Nb4CN3 (Amm2)

The starting structure is that of NbN (P-6m2), with 1/4 of the N replaced by C in one ordered arrangement.

How was it computed?
Structure relaxed by r2SCAN in a DFT program. Relaxed separately: PBEsol and the machine-learned potential SevenNet-l3i5.

Computing times, on virtual CPUs of a shared AMD EPYC server
Method | k-points | One run
r2SCAN | 14×8×8 | 1.8 min on 1 CPU
PBEsol | 14×8×8 | 70 s on 1 CPU
r2SCAN+SOC | 14×8×8 | 1.9 min on 2 CPUs
HSE06 | 11×7×7 | 53 s on 6 CPUs
SevenNet-l3i5 | n/a | under 1 s on 1 CPU
PBEsol+DMFT (w2dynamics) | 14×8×8 | not given
One run is the wall time to compute the 8-atom cell from scratch, at fixed geometry with those k-points, plus any analysis of its bands, orbitals and charges, which differs between methods. DMFT's k-points and times are for primitive cells, which can have fewer atoms, and one run covers its bands and all the iterations of its loop.

The formation energy's elemental references include diamond-cubic C. The resistivity is only the part that phonons cause in a perfect, ordered crystal, by the Boltzmann equation with harmonic phonons and no thermal expansion. In tests, half of 74 compounds measured 1.1 to 2 times r2SCAN's value, or 1.2 to 2.1 times PBEsol's, in part from their defects. A quarter measured more, carbides often several times as much, and a few about a third less than was computed. The mean over directions is the inverse of the mean conductivity, and is near a polycrystal's value.

What does the calculation predict?
Formation energy (eV/atom): r2SCAN gives −1.093, PBEsol gives −1.084, SevenNet-l3i5 gives −0.853
Volume per atom (Å³): r2SCAN gives 11.00, PBEsol gives 10.79, SevenNet-l3i5 gives 11.23
Resistivity from phonons at 300 K (mean over directions), in μΩ cm: r2SCAN gives 20.6, PBEsol gives 16.9
Bulk modulus (GPa): PBEsol gives 324, SevenNet-l3i5 gives 315

It has no band gap in r2SCAN, and the states at the Fermi level are mainly Nb d. It has none in HSE06 either. Dynamical mean-field theory (PBEsol+DMFT in w2dynamics; U = 3.1 eV and J = 0.48 eV on Nb d; a static U of 6 eV on N p) describes the paramagnet at 600 K. Such results depend on U and J, and some true Mott insulators stay metals. The paramagnet is a Fermi liquid. It has a mass enhancement of 1.1 and no large unscreened d moment.

What is known of its stability?
At 0 K, r2SCAN finds no imaginary vibration in a supercell of 128 atoms.

Where are the atoms?
The crystal is orthorhombic (Amm2). Its primitive cell in POSCAR format:
Nb4CN3
1.0
2.9784 0 0
0 2.8645 5.1577
0 -2.8645 5.1577
C N Nb
1 3 4
Direct
0 0.5836 0.5836
0.5 0.8348 0.8348
0.5 0.3336 0.3336
0 0.0813 0.0813
0 0.1679 0.6662
0.5 0.915 0.4178
0 0.6662 0.1679
0.5 0.4178 0.915